TiVS3Se (Cm)

TiVS3Se was derived from HfZrS3Se (Cm; itself made from HfS2 by substitution) by replacing Hf by Ti, then replacing Zr by V.

r2SCAN+rVV10: meta-GGA DFT (our DFT code), gave the structure
HSE06: hybrid DFT (our DFT code), at the r2SCAN+rVV10 geometry
rVV10: plane-wave DFT (our DFT code), relaxed for itself
vdW-DF-cx+SOC: plane-wave DFT (VASP), at the r2SCAN+rVV10 geometry

Computing times, on virtual CPUs of a shared AMD EPYC server
Method | k-points | One run
r2SCAN+rVV10 (our DFT code) | 10×6×10 | 2.1 min on 2 CPUs
r2SCAN+rVV10 (VASP) | 10×6×10 | not given
rVV10 (our DFT code) | 10×6×10 | 2.6 min on 1 CPU
vdW-DF-cx+SOC (VASP) | 10×6×10 | not given
r2SCAN (our DFT code) | 10×6×10 | 3 min on 1 CPU
MN15-L (VASP) | 10×6×10 | not given
HSE03 (our DFT code) | 6×4×6 | 1.8 min on 4 CPUs
HSE06 (our DFT code) | 10×6×10 | 2.9 min on 12 CPUs
One run is the wall time to compute the 6-atom cell from scratch, at fixed geometry with those k-points, plus any analysis of its bands, orbitals and charges, which differs between methods.

r2SCAN+rVV10 tends to overstate a metal's moments. The formation energy's elemental references include the S8 molecule. HSE06 tends to make a metal's bands too wide and its moments too large, so a GGA is often nearer to measurement. The density of states is a broadened average over interpolated bands, and can be 20% or more from the value at the Fermi level itself. Bulk TiVS3Se was computed with parallel spins. At its relaxed geometry under rVV10, the lower of two antiparallel starts ends within 15 meV per magnetic atom, so the true order is left open. That test may not hold for r2SCAN+rVV10, which finds much larger moments.

The crystal is monoclinic (Cm). Its primitive cell in extended XYZ format, in Å:
6
Lattice="0 3.3504 0 -2.6905 0 5.1809 3.8765 -1.6752 5.3227" pbc="T T T"
S 0.373 0 9.017
S 0.786 1.675 1.477
S 1.691 1.675 6.38
Se -0.407 0 4.189
V 3.843 1.675 5.323
Ti 2.494 0 7.858

Formation energy (eV/atom): r2SCAN+rVV10 gives −1.271, rVV10 gives −1.107
Spin moment per atom (μB): r2SCAN+rVV10 gives 0.18, HSE06 gives 0.19, rVV10 gives 0.17, vdW-DF-cx+SOC gives 0.16
Volume per atom (Å³): r2SCAN+rVV10 gives 19.21, rVV10 gives 19.53
Density of states at E_F (states/eV per atom): r2SCAN+rVV10 gives 0.33, HSE06 gives 0.22, rVV10 gives 0.50, vdW-DF-cx+SOC gives 0.55

It has no band gap in r2SCAN+rVV10. It has none in HSE06 either.